Relaxed structures: ZrScGa4

In ZrScGa4, every Sc atom was replaced by Nb, Hf or Ta. Each began in the structure of ZrScGa4, and the atoms and the lattice relaxed within its symmetry.

ZrScGa4 (P6/mmm), unstable to distortion according to a learned potential, relaxed in r2SCAN:
{"group": "P6/mmm", "cell": {"a": 4.257, "c": 6.647}, "sites": [["Ga", "4h", "1/3", "2/3", 0.2544], ["Sc", "1b", 0, 0, 0.5], ["Zr", "1a", 0, 0, 0]]}

ZrScGa4 (P6/mmm), unstable to distortion according to a learned potential, relaxed in PBEsol:
{"group": "P6/mmm", "cell": {"a": 4.249, "c": 6.527}, "sites": [["Ga", "4h", "1/3", "2/3", 0.2547], ["Sc", "1b", 0, 0, 0.5], ["Zr", "1a", 0, 0, 0]]}

ZrScGa4 (P6/mmm), unstable to distortion according to a learned potential, relaxed in r2SCAN+SOC:
{"group": "P6/mmm", "cell": {"a": 4.258, "c": 6.642}, "sites": [["Ga", "4h", "1/3", "2/3", 0.2545], ["Sc", "1b", 0, 0, 0.5], ["Zr", "1a", 0, 0, 0]]}

ZrNbGa4 (P6/mmm), unstable to distortion according to a learned potential, relaxed in PBEsol:
{"group": "P6/mmm", "cell": {"a": 4.397, "c": 5.869}, "sites": [["Ga", "4h", "1/3", "2/3", 0.2633], ["Nb", "1b", 0, 0, 0.5], ["Zr", "1a", 0, 0, 0]]}

ZrNbGa4 (P6/mmm), unstable to distortion according to a learned potential, relaxed in r2SCAN+SOC:
{"group": "P6/mmm", "cell": {"a": 4.416, "c": 5.929}, "sites": [["Ga", "4h", "1/3", "2/3", 0.2647], ["Nb", "1b", 0, 0, 0.5], ["Zr", "1a", 0, 0, 0]]}

ZrHfGa4 (P6/mmm), unstable to distortion according to a learned potential, relaxed in PBEsol:
{"group": "P6/mmm", "cell": {"a": 4.077, "c": 7.127}, "sites": [["Ga", "4h", "1/3", "2/3", 0.2523], ["Hf", "1b", 0, 0, 0.5], ["Zr", "1a", 0, 0, 0]]}

ZrHfGa4 (P6/mmm), unstable to distortion according to a learned potential, relaxed in r2SCAN+SOC:
{"group": "P6/mmm", "cell": {"a": 4.08, "c": 7.259}, "sites": [["Ga", "4h", "1/3", "2/3", 0.2528], ["Hf", "1b", 0, 0, 0.5], ["Zr", "1a", 0, 0, 0]]}

ZrTaGa4 (P6/mmm), unstable to distortion according to a learned potential, relaxed in PBEsol:
{"group": "P6/mmm", "cell": {"a": 4.417, "c": 5.817}, "sites": [["Ga", "4h", "1/3", "2/3", 0.2647], ["Ta", "1b", 0, 0, 0.5], ["Zr", "1a", 0, 0, 0]]}

ZrTaGa4 (P6/mmm), unstable to distortion according to a learned potential, relaxed in r2SCAN+SOC:
{"group": "P6/mmm", "cell": {"a": 4.434, "c": 5.872}, "sites": [["Ga", "4h", "1/3", "2/3", 0.2668], ["Ta", "1b", 0, 0, 0.5], ["Zr", "1a", 0, 0, 0]]}

ZrTaGa4 (P6/mmm), held on the lattice of ZrScGa4, relaxed in r2SCAN:
{"group": "P6/mmm", "cell": {"a": 4.258, "c": 6.647}, "sites": [["Ga", "4h", "1/3", "2/3", 0.2616], ["Ta", "1b", 0, 0, 0.5], ["Zr", "1a", 0, 0, 0]]}

ZrTaGa4 (P6/mmm), held on the lattice of ZrScGa4, relaxed in PBEsol:
{"group": "P6/mmm", "cell": {"a": 4.25, "c": 6.527}, "sites": [["Ga", "4h", "1/3", "2/3", 0.2629], ["Ta", "1b", 0, 0, 0.5], ["Zr", "1a", 0, 0, 0]]}

ZrTaGa4 (P6/mmm), held on the lattice of ZrScGa4, relaxed in r2SCAN+SOC:
{"group": "P6/mmm", "cell": {"a": 4.258, "c": 6.642}, "sites": [["Ga", "4h", "1/3", "2/3", 0.262], ["Ta", "1b", 0, 0, 0.5], ["Zr", "1a", 0, 0, 0]]}
